Monoclinic NaAgTl2S2Se2 from first principles

This crystal was modelled from LiTlSSe (I212121) by replacing Li by Ag, then replacing 50% of the Ag by Na in an ordered pattern.

Method
r2SCAN: meta-GGA DFT (our DFT code), gave the structure
HSE06: hybrid DFT (our DFT code), relaxed for itself
PBEsol: plane-wave DFT (our DFT code), relaxed for itself

Computing times, on virtual CPUs of a shared Intel Xeon server
Method | k-points | One run
r2SCAN (our DFT code) | 6×6×6 | 4.8 min on 2 CPUs
PBEsol (our DFT code) | 6×6×6 | 2.6 min on 2 CPUs
TASK (VASP) | 6×6×6 | not given
mBJ (VASP) | 6×6×6 | not given
r2SCAN0 (VASP) | 3×3×3 | not given
HSE06 (our DFT code) | 3×3×3 | 5.4 min on 1 CPU
One run is the wall time to compute the 8-atom cell from scratch, at fixed geometry with those k-points, plus any analysis of its bands, orbitals and charges, which differs between methods. Semilocal runs correct the energies, forces and stresses of HSE06 (our DFT code) for a coarse k-mesh, and a single run's time leaves them out.

Spin-orbit coupling is left out of the properties listed below, though the crystal holds Tl. The formation energy's elemental references include the S8 molecule. The HSE06 k-mesh is coarse, which can put its gap about 0.1 eV off.

Structure
data_NaAgTl2S2Se2
_symmetry_space_group_name_H-M 'C2'
_symmetry_Int_Tables_number 5
_cell_length_a 8.689
_cell_length_b 11.768
_cell_length_c 6.087
_cell_angle_alpha 90
_cell_angle_beta 132.84
_cell_angle_gamma 90
loop_
_atom_site_label
_atom_site_fract_x
_atom_site_fract_y
_atom_site_fract_z
Na1 0 0.8522 0.5
Ag1 0 0.6434 0
S1 0.2729 0.7465 0.0362
Se1 0.2584 0.0071 0.5153
Tl1 0 0.3754 0.5
Tl2 0 0.1219 0

Properties
Property | r2SCAN | HSE06 | PBEsol
Band gap (eV) | 0.42 | 1.01 | 0.11
Formation energy (eV/atom) | −0.466 | −0.444 | −0.338
Volume per atom (Å³) | 28.52 | 28.60 | 27.86
Bulk modulus (GPa) | n/a | n/a | 37
Harmonic-mean electron mass (m_e) | 0.095 | 0.140 | n/a
Harmonic-mean hole mass (m_e) | 0.27 | 0.38 | n/a

In r2SCAN the valence edge is mainly S p and Se p. r2SCAN0 typically makes a semiconductor's gap 0.7 eV too wide. The hybrid r2SCAN0 in the program VASP disagrees on the band gap, giving 1.71 eV.

Stability
At 0 K, r2SCAN finds no imaginary vibration at the zone centre.